Relaxed structures: Cu2HgSiSe2Te2

In Cu2HgSiSe2Te2, every Hg atom was replaced by Mg or Cd. Each began in the structure of Cu2HgSiSe2Te2, and the atoms and the lattice relaxed within its symmetry.

Cu2HgSiSe2Te2 (C2), relaxed in HISS+SOC (our DFT code):
{"group": "C2", "cell": {"a": 12.818, "b": 5.914, "c": 5.894, "beta": 116.29}, "sites": [["Cu", "4c", 0.25, 0.9955, 0.2787], ["Hg", "2a", 0, 0.5016, 0], ["Se", "4c", 0.1247, 0.2309, 0.3968], ["Si", "2b", 0, 0.0258, 0.5], ["Te", "4c", 0.1355, 0.78, 0.8578]]}

Cu2MgSiSe2Te2 (C2), relaxed in HSE06 (our DFT code):
{"group": "C2", "cell": {"a": 12.726, "b": 5.937, "c": 5.921, "beta": 116.5}, "sites": [["Cu", "4c", 0.2497, 0.0016, 0.2755], ["Mg", "2a", 0, 0.48, 0], ["Se", "4c", 0.1248, 0.2368, 0.3968], ["Si", "2b", 0, 0.0256, 0.5], ["Te", "4c", 0.1326, 0.779, 0.8612]]}

Cu2MgSiSe2Te2 (C2), relaxed in HISS+SOC (our DFT code):
{"group": "C2", "cell": {"a": 12.689, "b": 5.922, "c": 5.905, "beta": 116.5}, "sites": [["Cu", "4c", 0.2497, 0.0019, 0.2757], ["Mg", "2a", 0, 0.4795, 0], ["Se", "4c", 0.1241, 0.2361, 0.3971], ["Si", "2b", 0, 0.0254, 0.5], ["Te", "4c", 0.1319, 0.7796, 0.8603]]}

Cu2MgSiSe2Te2 (C2), relaxed in LDA (CP2K):
{"group": "C2", "cell": {"a": 12.54, "b": 5.855, "c": 5.844, "beta": 116.56}, "sites": [["Cu", "4c", 0.2498, 0.0003, 0.2771], ["Mg", "2a", 0, 0.4803, 0], ["Se", "4c", 0.1302, 0.2379, 0.3999], ["Si", "2b", 0, 0.028, 0.5], ["Te", "4c", 0.1362, 0.7777, 0.8652]]}

Cu2CdSiSe2Te2 (C2), relaxed in HISS+SOC (our DFT code):
{"group": "C2", "cell": {"a": 12.767, "b": 5.937, "c": 5.918, "beta": 116.38}, "sites": [["Cd", "2a", 0, 0.4901, 0], ["Cu", "4c", 0.2499, 0.9985, 0.2767], ["Se", "4c", 0.1254, 0.2321, 0.3997], ["Si", "2b", 0, 0.0255, 0.5], ["Te", "4c", 0.1344, 0.7817, 0.8582]]}

Cu2CdSiSe2Te2 (C2), relaxed in LDA (CP2K):
{"group": "C2", "cell": {"a": 12.592, "b": 5.86, "c": 5.845, "beta": 116.39}, "sites": [["Cd", "2a", 0, 0.4883, 0], ["Cu", "4c", 0.2498, 0.9974, 0.2774], ["Se", "4c", 0.1311, 0.2354, 0.401], ["Si", "2b", 0, 0.0285, 0.5], ["Te", "4c", 0.1377, 0.7789, 0.8636]]}
